Relaxed structures: NaAg2InCl6

The amount of Cd in NaAg2InCl6 was varied, by putting it in place of one In atom in cells of 70 and 40 atoms. In each cell the atoms and the lattice relaxed.

NaAg2InCl6 (R3), relaxed in r2SCAN+D3(BJ):
{"group": "R3", "cell": {"a": 6.774, "c": 17.914}, "sites": [["Ag", "3a", 0, 0, 0.2849], ["Ag", "3a", 0, 0, 0.7968], ["Cl", "9b", 0.0081, 0.3692, 0.2352], ["Cl", "9b", 0.0393, 0.6728, 0.0723], ["In", "3a", 0, 0, 0.4916], ["Na", "3a", 0, 0, 0.9989]]}

Cd substituting for In in NaAg2InCl6 (R3), 14.3% Cd, spin-polarized, relaxed in r2SCAN:
{"group": "R3", "cell": {"a": 17.953, "c": 18.277}, "sites": [["Ag", "3a", 0, 0, 0.3009], ["Ag", "3a", 0, 0, 0.7995], ["Ag", "9b", 0.0457, 0.2338, 0.4724], ["Ag", "9b", 0.0481, 0.2388, 0.9545], ["Ag", "9b", 0.1425, 0.714, 0.7994], ["Ag", "9b", 0.1453, 0.7168, 0.2895], ["Cd", "3a", 0, 0, 0.4937], ["Cl", "9b", 0.0114, 0.3339, 0.2311], ["Cl", "9b", 0.0159, 0.674, 0.4056], ["Cl", "9b", 0.0348, 0.8864, 0.7385], ["Cl", "9b", 0.0359, 0.5609, 0.2372], ["Cl", "9b", 0.0457, 0.5819, 0.566], ["Cl", "9b", 0.0486, 0.9179, 0.4008], ["Cl", "9b", 0.0594, 0.5723, 0.8979], ["Cl", "9b", 0.0631, 0.9105, 0.0698], ["Cl", "9b", 0.1319, 0.3635, 0.0699], ["Cl", "9b", 0.1376, 0.3911, 0.7381], ["Cl", "9b", 0.1388, 0.0354, 0.5677], ["Cl", "9b", 0.1424, 0.0584, 0.8992], ["Cl", "9b", 0.1511, 0.048, 0.2304], ["Cl", "9b", 0.1549, 0.3809, 0.4082], ["In", "9b", 0.0476, 0.2369, 0.1559], ["In", "9b", 0.1418, 0.7152, 0.4918], ["Na", "3a", 0, 0, 0.9972], ["Na", "9b", 0.0457, 0.237, 0.6678], ["Na", "9b", 0.1444, 0.7129, 0.9987]]}

Cd substituting for In in NaAg2InCl6 (R3), 14.3% Cd, spin-polarized, relaxed in PBEsol:
{"group": "R3", "cell": {"a": 17.765, "c": 18.176}, "sites": [["Ag", "3a", 0, 0, 0.1958], ["Ag", "3a", 0, 0, 0.698], ["Ag", "9b", 0.0473, 0.8092, 0.8624], ["Ag", "9b", 0.0504, 0.8121, 0.3744], ["Ag", "9b", 0.1427, 0.4278, 0.7097], ["Ag", "9b", 0.1447, 0.4327, 0.1924], ["Cd", "3a", 0, 0, 0.5059], ["Cl", "9b", 0.0003, 0.3417, 0.1038], ["Cl", "9b", 0.0021, 0.6817, 0.2631], ["Cl", "9b", 0.0304, 0.4615, 0.2653], ["Cl", "9b", 0.0381, 0.141, 0.4333], ["Cl", "9b", 0.0438, 0.4879, 0.9269], ["Cl", "9b", 0.0482, 0.1486, 0.7707], ["Cl", "9b", 0.0557, 0.1427, 0.1018], ["Cl", "9b", 0.061, 0.4756, 0.5969], ["Cl", "9b", 0.1306, 0.0788, 0.5997], ["Cl", "9b", 0.1329, 0.7536, 0.7682], ["Cl", "9b", 0.1415, 0.7692, 0.0981], ["Cl", "9b", 0.1438, 0.1122, 0.2626], ["Cl", "9b", 0.1516, 0.7614, 0.4363], ["Cl", "9b", 0.1558, 0.0938, 0.9314], ["In", "9b", 0.0486, 0.8085, 0.1753], ["In", "9b", 0.1438, 0.43, 0.511], ["Na", "3a", 0, 0, 0.0007], ["Na", "9b", 0.0456, 0.8111, 0.6652], ["Na", "9b", 0.1424, 0.4301, 0.9977]]}

Cd substituting for In in NaAg2InCl6 (R3), 14.3% Cd, spin-polarized, relaxed in r2SCAN+D3(BJ):
{"group": "R3", "cell": {"a": 17.855, "c": 18.06}, "sites": [["Ag", "3a", 0, 0, 0.2023], ["Ag", "3a", 0, 0, 0.6994], ["Ag", "9b", 0.0475, 0.809, 0.8686], ["Ag", "9b", 0.0499, 0.8113, 0.3786], ["Ag", "9b", 0.1428, 0.4281, 0.7137], ["Ag", "9b", 0.1451, 0.4327, 0.1941], ["Cd", "3a", 0, 0, 0.506], ["Cl", "9b", 0.0006, 0.3453, 0.1009], ["Cl", "9b", 0.0069, 0.6583, 0.9277], ["Cl", "9b", 0.0309, 0.4662, 0.2635], ["Cl", "9b", 0.0351, 0.1384, 0.4312], ["Cl", "9b", 0.0477, 0.4876, 0.9253], ["Cl", "9b", 0.0484, 0.151, 0.7692], ["Cl", "9b", 0.0569, 0.4702, 0.5955], ["Cl", "9b", 0.0583, 0.1416, 0.1003], ["Cl", "9b", 0.1297, 0.7514, 0.7664], ["Cl", "9b", 0.1313, 0.083, 0.5992], ["Cl", "9b", 0.1423, 0.7735, 0.0946], ["Cl", "9b", 0.1493, 0.1134, 0.2619], ["Cl", "9b", 0.1519, 0.0893, 0.9309], ["Cl", "9b", 0.1535, 0.7602, 0.4345], ["In", "9b", 0.0486, 0.8084, 0.1748], ["In", "9b", 0.1443, 0.4298, 0.5107], ["Na", "3a", 0, 0, 0.0032], ["Na", "9b", 0.0466, 0.8117, 0.6685], ["Na", "9b", 0.1417, 0.4297, 0.9986]]}

Cd substituting for In in NaAg2InCl6 (R3), 14.3% Cd, spin-polarized, relaxed in HSE06:
{"group": "R3", "cell": {"a": 18.117, "c": 18.41}, "sites": [["Ag", "3a", 0, 0, 0.2995], ["Ag", "3a", 0, 0, 0.7963], ["Ag", "9b", 0.0446, 0.2332, 0.4717], ["Ag", "9b", 0.0484, 0.2394, 0.9519], ["Ag", "9b", 0.1417, 0.7136, 0.7948], ["Ag", "9b", 0.1454, 0.7173, 0.2847], ["Cd", "3a", 0, 0, 0.4946], ["Cl", "9b", 0.0131, 0.3342, 0.2304], ["Cl", "9b", 0.0177, 0.6766, 0.4077], ["Cl", "9b", 0.0314, 0.8833, 0.7381], ["Cl", "9b", 0.0343, 0.5602, 0.2385], ["Cl", "9b", 0.0469, 0.5833, 0.565], ["Cl", "9b", 0.05, 0.9205, 0.4016], ["Cl", "9b", 0.0603, 0.572, 0.898], ["Cl", "9b", 0.0641, 0.9118, 0.0715], ["Cl", "9b", 0.1315, 0.3611, 0.0707], ["Cl", "9b", 0.1367, 0.3918, 0.7396], ["Cl", "9b", 0.138, 0.0331, 0.5671], ["Cl", "9b", 0.143, 0.0591, 0.8983], ["Cl", "9b", 0.1525, 0.047, 0.2313], ["Cl", "9b", 0.1542, 0.3795, 0.4106], ["In", "9b", 0.0477, 0.2364, 0.1566], ["In", "9b", 0.142, 0.7159, 0.4925], ["Na", "3a", 0, 0, 0.9981], ["Na", "9b", 0.0459, 0.2366, 0.6711], ["Na", "9b", 0.1447, 0.7125, 0.9996]]}

Cd substituting for In in NaAg2InCl6 (R3), 25% Cd, spin-polarized, relaxed in r2SCAN:
{"group": "R3", "cell": {"a": 13.52, "c": 18.383}, "sites": [["Ag", "3a", 0, 0, 0.1966], ["Ag", "3a", 0, 0, 0.6976], ["Ag", "9b", 0.0037, 0.503, 0.1947], ["Ag", "9b", 0.1667, 0.8312, 0.0425], ["Cd", "3a", 0, 0, 0.5059], ["Cl", "9b", 0.0008, 0.8279, 0.7734], ["Cl", "9b", 0.0043, 0.3226, 0.7673], ["Cl", "9b", 0.0106, 0.1563, 0.6006], ["Cl", "9b", 0.0147, 0.8422, 0.433], ["Cl", "9b", 0.0151, 0.1876, 0.9303], ["Cl", "9b", 0.0204, 0.687, 0.9285], ["Cl", "9b", 0.1653, 0.4832, 0.9268], ["Cl", "9b", 0.1742, 0.1547, 0.0994], ["In", "9b", 0.0003, 0.4983, 0.5101], ["Na", "3a", 0, 0, 0.9999], ["Na", "9b", 0.1681, 0.3366, 0.3339]]}

Cd substituting for In in NaAg2InCl6 (R3), 25% Cd, spin-polarized, relaxed in PBEsol:
{"group": "R3", "cell": {"a": 13.389, "c": 18.235}, "sites": [["Ag", "3a", 0, 0, 0.193], ["Ag", "3a", 0, 0, 0.6972], ["Ag", "9b", 0.003, 0.5033, 0.1927], ["Ag", "9b", 0.1668, 0.831, 0.0406], ["Cd", "3a", 0, 0, 0.5054], ["Cl", "9b", 0.0031, 0.3254, 0.7681], ["Cl", "9b", 0.0052, 0.6484, 0.5969], ["Cl", "9b", 0.0125, 0.1907, 0.9317], ["Cl", "9b", 0.0126, 0.8394, 0.4337], ["Cl", "9b", 0.0164, 0.1581, 0.6011], ["Cl", "9b", 0.1641, 0.6673, 0.4413], ["Cl", "9b", 0.1707, 0.4864, 0.928], ["Cl", "9b", 0.1731, 0.157, 0.1001], ["In", "9b", 0.0001, 0.498, 0.5101], ["Na", "3a", 0, 0, 0.9976], ["Na", "9b", 0.168, 0.3377, 0.3318]]}

Cd substituting for In in NaAg2InCl6 (R3), 25% Cd, spin-polarized, relaxed in r2SCAN+D3(BJ):
{"group": "R3", "cell": {"a": 13.444, "c": 18.188}, "sites": [["Ag", "3a", 0, 0, 0.1979], ["Ag", "3a", 0, 0, 0.6978], ["Ag", "9b", 0.0029, 0.5027, 0.1949], ["Ag", "9b", 0.1669, 0.8319, 0.0435], ["Cd", "3a", 0, 0, 0.5056], ["Cl", "9b", 0, 0.8275, 0.7728], ["Cl", "9b", 0.0041, 0.3217, 0.7664], ["Cl", "9b", 0.0102, 0.157, 0.6006], ["Cl", "9b", 0.015, 0.1862, 0.9307], ["Cl", "9b", 0.0151, 0.8427, 0.432], ["Cl", "9b", 0.0199, 0.6855, 0.9288], ["Cl", "9b", 0.1638, 0.4833, 0.9271], ["Cl", "9b", 0.174, 0.1541, 0.0986], ["In", "9b", 0.0004, 0.4985, 0.5102], ["Na", "3a", 0, 0, 0.0006], ["Na", "9b", 0.1686, 0.8313, 0.3342]]}
